Relaxed structures: Ta3Nb3AsP5

One point defect at a time was put into Ta3Nb3AsP5: Nb-on-P antisite (site 2 of 5); Ta vacancy (next to 2 As and 4 P); Ta vacancy (next to 4 As and 2 P). The perfect cell has 48 atoms. Its lattice was held, and the atoms relaxed.

Ta3Nb3AsP5 (P1), relaxed in r2SCAN:
48
Lattice="0 6.7113 0 6.6907 3.3557 0 -1.6727 1.6778 -17.2357" pbc="T T T"
P 0 5.033 -15.346
P 3.345 5.033 -15.346
P 0 8.389 -15.346
P 3.345 8.389 -15.346
Nb 1.672 3.355 -14.4
Nb 1.672 6.711 -14.4
Nb 5.018 6.711 -14.4
Nb 5.018 10.066 -14.4
P -0.001 3.356 -12.487
P -0.001 6.711 -12.487
P 3.344 6.711 -12.487
P 3.344 10.067 -12.487
Ta 1.671 5.033 -11.565
Ta 5.017 5.033 -11.565
Ta 1.671 8.389 -11.565
Ta 5.017 8.389 -11.565
As 1.672 3.355 -9.571
As 1.672 6.711 -9.571
As 5.018 6.711 -9.571
As 5.018 10.067 -9.571
Ta -0.001 1.677 -8.535
Ta -0.001 5.033 -8.535
Ta 3.345 5.033 -8.535
Ta 3.345 8.389 -8.535
P 1.672 5.034 -6.652
P 5.017 5.034 -6.652
P 1.672 8.39 -6.652
P 5.017 8.39 -6.652
Nb -0.002 3.356 -5.712
Nb 3.344 3.356 -5.712
Nb -0.002 6.712 -5.712
Nb 3.344 6.712 -5.712
P 0.001 1.678 -3.802
P 0.001 5.034 -3.802
P 3.347 5.034 -3.802
P 3.347 8.389 -3.802
Nb 1.674 3.356 -2.856
Nb 5.02 3.356 -2.856
Nb 1.674 6.712 -2.856
Nb 5.02 6.712 -2.856
P 0.002 3.356 -0.946
P 3.348 3.356 -0.946
P 0.002 6.711 -0.946
P 3.348 6.711 -0.946
Ta 1.674 1.678 -0.005
Ta 1.674 5.034 -0.005
Ta 5.019 5.034 -0.005
Ta 5.019 8.389 -0.005

A neutral Nb-on-P antisite (site 2 of 5) in Ta3Nb3AsP5 (P1), 48-atom cell, relaxed in r2SCAN:
48
Lattice="0 6.7113 0 6.6907 3.3557 0 -1.6727 1.6778 -17.2357" pbc="T T T"
P 0.002 5.028 -15.356
P 3.35 5.04 -15.357
P 0.003 8.395 -15.355
P 3.349 8.383 -15.357
Nb 1.676 3.355 -14.415
Nb 1.675 6.711 -14.413
Nb 5.021 6.711 -14.421
Nb 5.02 10.067 -14.417
P 0.002 3.358 -12.505
P 0.002 6.71 -12.506
P 3.347 6.712 -12.506
P 3.348 10.068 -12.506
Ta 1.677 5.032 -11.582
Ta 5.024 5.033 -11.586
Ta 1.675 8.39 -11.585
Ta 5.021 8.39 -11.585
As 1.672 3.357 -9.588
As 1.673 6.71 -9.588
As 5.013 6.713 -9.587
As 5.014 10.065 -9.589
Ta -0.002 1.677 -8.554
Ta -0.004 5.034 -8.543
Ta 3.347 5.032 -8.545
Ta 3.34 8.39 -8.545
P 1.67 5.033 -6.667
P 5.051 5.033 -6.657
P 1.637 8.389 -6.656
P 5.018 8.388 -6.666
Nb 3.345 3.355 -5.757
Nb 3.343 6.711 -5.756
Nb -0.002 3.346 -5.702
Nb -0.001 6.721 -5.705
P -0.002 5.032 -3.879
P 3.582 5.034 -3.884
P 3.109 8.39 -3.883
Nb -0.003 1.676 -3
Nb 4.893 3.159 -2.865
Nb 1.792 3.551 -2.864
Nb 1.792 6.515 -2.866
Nb 4.894 6.907 -2.864
P 0 3.414 -0.976
P 0.003 6.652 -0.978
P 3.345 3.357 -0.901
P 3.344 6.712 -0.902
Ta 1.624 1.678 -0.038
Ta 1.688 5.034 -0.003
Ta 5.064 5.034 -0.039
Ta 5.001 8.391 -0.004

A neutral Nb-on-P antisite (site 2 of 5) in Ta3Nb3AsP5 (P1), 48-atom cell, relaxed in PBEsol:
48
Lattice="0 6.6808 0 6.6528 3.3404 0.0001 -1.6634 1.6702 -17.0318" pbc="T T T"
P 0.002 5.004 -15.172
P 3.33 5.019 -15.173
P 3.33 8.343 -15.173
P 0.003 8.359 -15.171
Nb 1.667 3.34 -14.251
Nb 4.993 6.68 -14.257
Nb 4.992 10.021 -14.254
Nb 1.665 6.681 -14.249
P 0.002 3.343 -12.362
P 0.001 6.68 -12.362
P 3.328 6.681 -12.362
P 3.329 10.022 -12.362
Ta 1.667 5.01 -11.451
Ta 4.995 5.01 -11.455
Ta 1.665 8.352 -11.454
Ta 4.992 8.352 -11.454
As 1.662 3.342 -9.473
As 1.664 6.679 -9.473
As 4.984 6.683 -9.472
As 4.985 10.019 -9.474
Ta -0.002 1.67 -8.453
Ta -0.003 5.011 -8.44
Ta 3.327 5.009 -8.441
Ta 3.321 8.352 -8.441
P 1.656 5.011 -6.571
P 5.02 5.01 -6.565
P 1.63 8.351 -6.565
P 4.994 8.35 -6.57
Nb 3.326 3.34 -5.684
Nb 3.324 6.68 -5.683
Nb -0.002 3.328 -5.626
Nb -0.002 6.693 -5.628
P -0.002 5.009 -3.82
P 3.565 5.011 -3.833
P 3.089 8.351 -3.832
Nb -0.002 1.669 -2.962
Nb 4.869 3.146 -2.834
Nb 1.78 3.534 -2.833
Nb 1.779 6.486 -2.836
Nb 4.869 6.875 -2.834
P 0 3.408 -0.97
P 0.003 6.612 -0.972
P 3.326 3.341 -0.892
P 3.326 6.681 -0.894
Ta 1.611 1.67 -0.052
Ta 5.039 5.011 -0.053
Ta 1.679 5.011 -0.007
Ta 4.972 8.352 -0.007

A neutral Ta vacancy (next to 2 As and 4 P) in Ta3Nb3AsP5 (P1), 48-atom cell, relaxed in r2SCAN:
47
Lattice="0 6.7113 0 6.6907 3.3557 0 -1.6727 1.6778 -17.2357" pbc="T T T"
Ta 0 3.351 -17.232
Ta 0.001 6.715 -17.231
Ta 3.347 6.707 -17.232
Ta 3.347 10.07 -17.232
P 0.004 5.033 -15.354
P 3.346 8.391 -15.353
P 3.367 5.032 -15.326
P -0.016 8.389 -15.325
Nb 1.676 3.357 -14.396
Nb 1.677 6.71 -14.39
Nb 5.021 6.76 -14.384
Nb 5.018 10.02 -14.382
P 0.018 3.341 -12.488
P 0.028 6.729 -12.48
P 3.325 6.689 -12.478
P 3.329 10.09 -12.481
Ta 1.644 5.027 -11.59
Ta 1.704 8.395 -11.596
Ta 5.017 8.391 -11.605
As 5.015 6.686 -9.676
As 5.016 10.089 -9.676
As 1.669 3.353 -9.564
As 1.671 6.712 -9.572
Ta -0.033 1.676 -8.506
Ta -0.047 5.034 -8.545
Ta 3.369 5.036 -8.506
Ta 3.392 8.386 -8.544
P 1.658 5.032 -6.665
P 1.683 8.393 -6.667
P 5.015 5.032 -6.635
P 5.017 8.389 -6.636
Nb 0.004 3.357 -5.704
Nb 3.337 3.355 -5.704
Nb 0.004 6.711 -5.704
Nb 3.336 6.712 -5.703
P 0.002 1.679 -3.793
P 0.001 5.033 -3.791
P 3.345 5.034 -3.793
P 3.343 8.389 -3.791
Nb 1.672 3.357 -2.848
Nb 5.018 3.356 -2.85
Nb 1.673 6.711 -2.846
Nb 5.018 6.713 -2.85
P 0.001 3.355 -0.936
P 3.348 3.356 -0.937
P 0.001 6.712 -0.936
P 3.345 6.71 -0.936

A neutral Ta vacancy (next to 2 As and 4 P) in Ta3Nb3AsP5 (P1), 48-atom cell, relaxed in PBEsol:
47
Lattice="0 6.6808 0 6.6528 3.3404 0.0001 -1.6634 1.6702 -17.0318" pbc="T T T"
Ta 0 3.337 -17.029
Ta 0 6.682 -17.028
Ta 3.327 6.678 -17.029
Ta 3.327 10.022 -17.03
P -0.002 5.009 -15.157
P 3.332 8.352 -15.158
P 3.343 5.009 -15.141
P -0.012 8.351 -15.139
Nb 1.666 3.341 -14.225
Nb 1.668 6.679 -14.219
Nb 4.992 6.712 -14.22
Nb 4.989 9.992 -14.218
P 0.003 3.302 -12.329
P 3.321 6.637 -12.321
P 0.011 6.722 -12.325
P 3.324 10.067 -12.326
Ta 1.62 5.004 -11.453
Ta 1.709 8.357 -11.458
Ta 4.988 8.353 -11.476
As 4.987 6.637 -9.595
As 4.988 10.062 -9.591
As 1.661 6.681 -9.455
As 1.66 3.339 -9.446
Ta -0.055 5.012 -8.454
Ta 3.38 8.348 -8.454
Ta -0.03 1.669 -8.413
Ta 3.348 5.013 -8.412
P 1.647 5.01 -6.579
P 1.675 8.354 -6.582
P 4.988 8.351 -6.55
P 4.987 5.009 -6.547
Nb 0.004 3.341 -5.632
Nb 3.318 3.34 -5.632
Nb 0.004 6.68 -5.632
Nb 3.317 6.681 -5.631
P 0.002 1.671 -3.743
P 0.001 5.01 -3.742
P 3.327 5.011 -3.744
P 3.324 8.351 -3.743
Nb 1.662 3.342 -2.82
Nb 4.99 3.341 -2.822
Nb 1.664 6.68 -2.819
Nb 4.989 6.682 -2.822
P 0.001 3.339 -0.924
P 3.329 3.34 -0.926
P 0.001 6.681 -0.923
P 3.327 6.679 -0.925

A neutral Ta vacancy (next to 4 As and 2 P) in Ta3Nb3AsP5 (P1), 48-atom cell, relaxed in r2SCAN:
47
Lattice="0 6.7113 0 6.6907 3.3557 0 -1.6727 1.6778 -17.2357" pbc="T T T"
Ta -0.002 6.71 -17.234
Ta 3.344 6.711 -17.232
Ta 3.345 10.066 -17.233
P 0 5.032 -15.335
P 3.35 5.033 -15.336
P 0 8.388 -15.336
P 3.339 8.389 -15.336
Nb 1.671 3.354 -14.385
Nb 1.671 6.711 -14.388
Nb 5.017 6.71 -14.39
Nb 5.019 10.067 -14.385
P -0.001 3.336 -12.472
P 0.001 6.731 -12.469
P 3.344 6.712 -12.474
P 3.345 10.066 -12.474
Ta 5.005 5.034 -11.569
Ta 1.684 8.388 -11.568
Ta 1.667 5.034 -11.538
Ta 5.023 8.389 -11.536
As 1.612 3.306 -9.554
As 5.077 6.665 -9.555
As 1.619 6.754 -9.556
As 5.077 10.115 -9.556
Ta 0.004 5.035 -8.572
Ta 3.299 5.036 -8.556
Ta 3.393 8.387 -8.559
P 1.637 5.031 -6.661
P 4.991 5.035 -6.728
P 1.705 8.391 -6.73
P 5.06 8.391 -6.663
Nb 0.003 3.333 -5.717
Nb 3.348 3.357 -5.715
Nb 0.002 6.738 -5.717
Nb 3.349 6.712 -5.721
P 0.002 1.678 -3.802
P -0.003 5.034 -3.818
P 3.35 5.035 -3.811
P 3.336 8.39 -3.811
Nb 1.668 3.363 -2.855
Nb 5.021 3.351 -2.857
Nb 1.668 6.706 -2.851
Nb 5.02 6.717 -2.854
P -0.003 3.355 -0.941
P 3.344 3.355 -0.942
P -0.002 6.712 -0.942
P 3.343 6.711 -0.942
Ta 1.671 1.678 0.002

A neutral Ta vacancy (next to 4 As and 2 P) in Ta3Nb3AsP5 (P1), 48-atom cell, relaxed in PBEsol:
47
Lattice="0 6.6808 0 6.6528 3.3404 0.0001 -1.6634 1.6702 -17.0318" pbc="T T T"
P 0 5.009 -15.151
P 3.332 5.009 -15.151
P -0.001 8.35 -15.15
P 3.32 8.351 -15.151
Nb 1.664 3.34 -14.222
Nb 1.664 6.679 -14.225
Nb 4.99 6.68 -14.227
Nb 4.991 10.021 -14.222
P 0 3.325 -12.328
P 0.001 6.696 -12.325
P 3.325 6.681 -12.325
P 3.327 10.02 -12.325
Ta 1.655 5.011 -11.398
Ta 4.981 5.011 -11.44
Ta 1.67 8.35 -11.438
Ta 4.997 8.35 -11.397
As 1.586 3.27 -9.423
As 5.064 6.615 -9.426
As 1.593 6.744 -9.426
As 5.065 10.089 -9.427
Ta 0.003 5.012 -8.462
Ta 3.267 5.013 -8.46
Ta 3.388 8.35 -8.462
P 4.974 5.013 -6.657
P 1.685 8.353 -6.659
P 1.631 5.009 -6.563
P 5.028 8.352 -6.565
Nb 3.329 3.342 -5.651
Nb 3.329 6.681 -5.656
Nb 0.003 3.317 -5.648
Nb 0.002 6.708 -5.648
P 0.002 1.671 -3.753
P -0.003 5.012 -3.771
P 3.333 5.012 -3.766
P 3.315 8.352 -3.766
Nb 1.659 3.349 -2.828
Nb 4.99 3.336 -2.83
Nb 1.659 6.675 -2.825
Nb 4.99 6.688 -2.827
P -0.003 3.339 -0.932
P 3.325 3.34 -0.934
P -0.002 6.681 -0.934
P 3.325 6.68 -0.934
Ta 1.66 1.67 -0.004
Ta 1.66 5.01 -0.003
Ta 4.987 5.01 -0.002
Ta 4.988 8.35 -0.002
